Sc8O8STe3 (P4/mmm)

This crystal was derived from Lu8O8STe3 (P4/mmm; itself made from La8O8SeTe3 by substitution) by replacing Lu by Sc.

The geometry is from PBEsol (VASP, 520 eV cutoff) under symmetry constraints. Values from the machine-learned potential MACE-MPA-0 follow a separate relaxation.

Computing times, on virtual CPUs of a shared server
Method | k-points | One run
PBEsol (VASP) | 5×5×1 | 96 s on 12 CPUs
MACE-MPA-0 | n/a | under 1 s on 1 CPU
One run is the wall time to compute the 20-atom cell from scratch, at fixed geometry with those k-points, plus any analysis of its bands, orbitals and charges, which differs between methods.

A machine-learned potential finds that this structure, once disturbed, distorts and gains at least 58 meV per atom. Spin-orbit coupling is left out of the properties listed below, though the crystal holds Te. The formation energy's elemental references include the S8 molecule.

The crystal is tetragonal (P4/mmm). Its primitive cell in POSCAR format:
Sc8O8STe3
1.0
3.6552 0 0
0 3.6552 0
0 0 22.9794
O S Te Sc
8 1 3 8
Direct
0.5 0 0.1182
0 0.5 0.3727
0.5 0 0.6273
0 0.5 0.8818
0 0.5 0.1182
0.5 0 0.3727
0 0.5 0.6273
0.5 0 0.8818
0 0 0
0.5 0.5 0.2454
0 0 0.5
0.5 0.5 0.7546
0.5 0.5 0.0754
0 0 0.3296
0.5 0.5 0.5842
0 0 0.8389
0 0 0.1611
0.5 0.5 0.4158
0 0 0.6704
0.5 0.5 0.9246

Band gap (eV): PBEsol gives 0.03
Formation energy (eV/atom): PBEsol gives −2.865, MACE-MPA-0 gives −2.889
Volume per atom (Å³): PBEsol gives 15.35, MACE-MPA-0 gives 15.79

At 0 K, MACE-MPA-0 finds it unstable, with imaginary vibration at the zone centre (down to 86i cm⁻¹).